Relaxed structures: Mg4SnTe4Se

In Mg4SnTe4Se, every Mg atom was replaced by Zn or Hg. Each began in the structure of Mg4SnTe4Se, and the atoms and the lattice relaxed within its symmetry.

Zn4SnTe4Se (Cm), relaxed in HSE06 (VASP):
{"group": "Cm", "cell": {"a": 22.744, "b": 4.281, "c": 6.293, "beta": 100.03}, "sites": [["Se", "2a", 0.1158, 0, 0.4318], ["Sn", "2a", 0.0103, 0, 0.9887], ["Te", "2a", 0.1965, 0.5, 0.9857], ["Te", "2a", 0.2974, 0, 0.5503], ["Te", "2a", 0.39, 0.5, 0.1093], ["Te", "2a", 0.4922, 0, 0.6628], ["Zn", "2a", 0.1137, 0.5, 0.6223], ["Zn", "2a", 0.1997, 0, 0.2412], ["Zn", "2a", 0.2923, 0.5, 0.7964], ["Zn", "2a", 0.3921, 0, 0.3616]]}

Zn4SnTe4Se (Cm), relaxed in PBEsol (VASP):
{"group": "Cm", "cell": {"a": 22.16, "b": 4.242, "c": 6.259, "beta": 100.28}, "sites": [["Se", "2a", 0.1137, 0, 0.4309], ["Sn", "2a", 0.0154, 0, 0.9929], ["Te", "2a", 0.1957, 0.5, 0.9854], ["Te", "2a", 0.2969, 0, 0.55], ["Te", "2a", 0.3916, 0.5, 0.1094], ["Te", "2a", 0.4914, 0, 0.6641], ["Zn", "2a", 0.1116, 0.5, 0.6246], ["Zn", "2a", 0.1988, 0, 0.2394], ["Zn", "2a", 0.293, 0.5, 0.7956], ["Zn", "2a", 0.392, 0, 0.3577]]}

Zn4SnTe4Se (Cm), relaxed in r2SCAN (VASP):
{"group": "Cm", "cell": {"a": 22.602, "b": 4.262, "c": 6.276, "beta": 99.98}, "sites": [["Se", "2a", 0.1163, 0, 0.4334], ["Sn", "2a", 0.0112, 0, 0.9884], ["Te", "2a", 0.196, 0.5, 0.986], ["Te", "2a", 0.2973, 0, 0.5509], ["Te", "2a", 0.3899, 0.5, 0.1095], ["Te", "2a", 0.4922, 0, 0.6593], ["Zn", "2a", 0.1132, 0.5, 0.6228], ["Zn", "2a", 0.1998, 0, 0.2409], ["Zn", "2a", 0.2923, 0.5, 0.7976], ["Zn", "2a", 0.3918, 0, 0.3611]]}

Hg4SnTe4Se (Cm), relaxed in PBEsol (VASP):
{"group": "Cm", "cell": {"a": 22.607, "b": 4.555, "c": 6.676, "beta": 100.71}, "sites": [["Hg", "2a", 0.1048, 0.5, 0.6362], ["Hg", "2a", 0.1908, 0, 0.228], ["Hg", "2a", 0.3021, 0.5, 0.7928], ["Hg", "2a", 0.3946, 0, 0.3456], ["Se", "2a", 0.0984, 0, 0.4179], ["Sn", "2a", 0.0259, 0, 0.9885], ["Te", "2a", 0.1981, 0.5, 0.9791], ["Te", "2a", 0.2953, 0, 0.5406], ["Te", "2a", 0.4057, 0.5, 0.1088], ["Te", "2a", 0.4842, 0, 0.7126]]}

Hg4SnTe4Se (Cm), relaxed in r2SCAN (VASP):
{"group": "Cm", "cell": {"a": 23.217, "b": 4.566, "c": 6.758, "beta": 100.52}, "sites": [["Hg", "2a", 0.1104, 0.5, 0.6341], ["Hg", "2a", 0.1912, 0, 0.2319], ["Hg", "2a", 0.3003, 0.5, 0.7941], ["Hg", "2a", 0.394, 0, 0.3538], ["Se", "2a", 0.1012, 0, 0.4192], ["Sn", "2a", 0.0183, 0, 0.9835], ["Te", "2a", 0.1989, 0.5, 0.9823], ["Te", "2a", 0.2954, 0, 0.5414], ["Te", "2a", 0.4023, 0.5, 0.1088], ["Te", "2a", 0.4881, 0, 0.7008]]}
